Crystal record: AgCrMo2O8 (C2/c)

The starting structure is that of LiCrW2O8 (C2/c), with Li replaced by Ag, and W replaced by Mo.

Method
VASP relaxed the atoms and the lattice in PBE+U, with PBE PAW potentials (O, Cr_pv, Mo_pv, Ag), a 520 eV cutoff, Gaussian smearing of 0.05 eV, U = 3.7 eV on Cr d, U = 4.38 eV on Mo d and 3×3×5 k-points along the computed cell's own vectors. r2SCAN was run once at that geometry, with no U, from the same starting spins. Its potential for Cr has the 3p shell in the core. The spins are collinear and spin–orbit coupling is left out, so no moment has an orbital part. An atom's moment is the part within a sphere round it, so the atoms' moments needn't add up to the cell's. In a test, such moments on V to Ni lay typically 0.2 to 0.4 μB from measured ordered moments. In a test, a search of spin orders like the one below ended with antiparallel spins for three in four known antiferromagnets, and with parallel ones for seven in eight ferromagnets.

Computing times, on virtual CPUs of a shared Intel Xeon server
Method | k-points | Work | Runs | Total CPU time
PBE+U (VASP) | 3×3×5 | 1 cell of 24 atoms, relaxed | 5 | 2 h
r2SCAN (VASP) | 3×3×5 | 1 cell of 24 atoms, fixed geometry | 1 | 66 min
A total includes any relaxation, mostly from another method's geometry, and further runs for band edges, spin states, other properties or references, whose cells and meshes can differ.

The PBE+U formation energy is against the pure elements, each relaxed by the same method but with no U on Cr or Mo. It includes the fitted corrections of Wang et al. (2021) that the Materials Project uses: −0.687 eV for each O, −1.999 eV for each Cr and −3.202 eV for each Mo. In a test on known compounds, such values lay typically 0.05 eV per atom from measured enthalpies, and over 0.18 in one case of ten. It doesn't show whether the crystal is stable against other compounds.

Results
Net spin moment of the 24-atom cell: PBE+U gives 0.00 μB, r2SCAN gives 0.00 μB
Formation energy: PBE+U gives −1.864 eV/atom
Volume: PBE+U gives 11.93 Å³ per atom

In PBE+U the state given has antiparallel spins that cancel, and a gap at the computed k-points. Its spins started with sizes of 4 μB on Cr. The crystal was first relaxed from a start with parallel spins, and one other pattern of signs was then tried at that geometry. That lay 3 meV per atom of Cr below the first state, so it was relaxed in its turn and is the one given. The first had parallel spins, with a net moment of 6.00 μB for this cell. So small a difference leaves the true order open. The relaxation kept the symmetry of the atoms and their starting spins. Any distortions of under 0.02 Å were then averaged out.

Structure
The crystal is monoclinic (C2/c). Its 24-atom cell in POSCAR format:
AgCrMo2O8
1.0
4.8307 -5.8686 0.0129
4.8307 5.8686 0.0129
-0.0689 0 5.0502
O Cr Mo Ag
16 2 4 2
Direct
0.4323 0.3031 0.4123
0.6969 0.5677 0.0877
0.5677 0.6969 0.5877
0.3031 0.4323 0.9123
0.5597 0.2119 0.9145
0.7881 0.4403 0.5855
0.4403 0.7881 0.0855
0.2119 0.5597 0.4145
0.8805 0.8021 0.4747
0.1979 0.1195 0.0253
0.1195 0.1979 0.5253
0.8021 0.8805 0.9747
0.0605 0.6682 0.8644
0.3318 0.9395 0.6356
0.9395 0.3318 0.1356
0.6682 0.0605 0.3644
0.6745 0.3255 0.25
0.3255 0.6745 0.75
0.3514 0.1701 0.7348
0.8299 0.6486 0.7652
0.6486 0.8299 0.2652
0.1701 0.3514 0.2348
0.8556 0.1444 0.75
0.1444 0.8556 0.25

Spin moments in μB, in the same order of atoms:
PBE+U: −0.02 −0.02 0.02 0.02 −0.02 −0.02 0.02 0.02 0.01 0.01 −0.01 −0.01 0.02 0.02 −0.02 −0.02 2.91 −2.91 0.02 0.02 −0.02 −0.02 0.00 0.00
r2SCAN: −0.01 −0.01 0.01 0.01 −0.02 −0.02 0.02 0.02 0.01 0.01 −0.01 −0.01 0.02 0.02 −0.02 −0.02 2.82 −2.82 0.02 0.02 −0.02 −0.02 0.00 0.00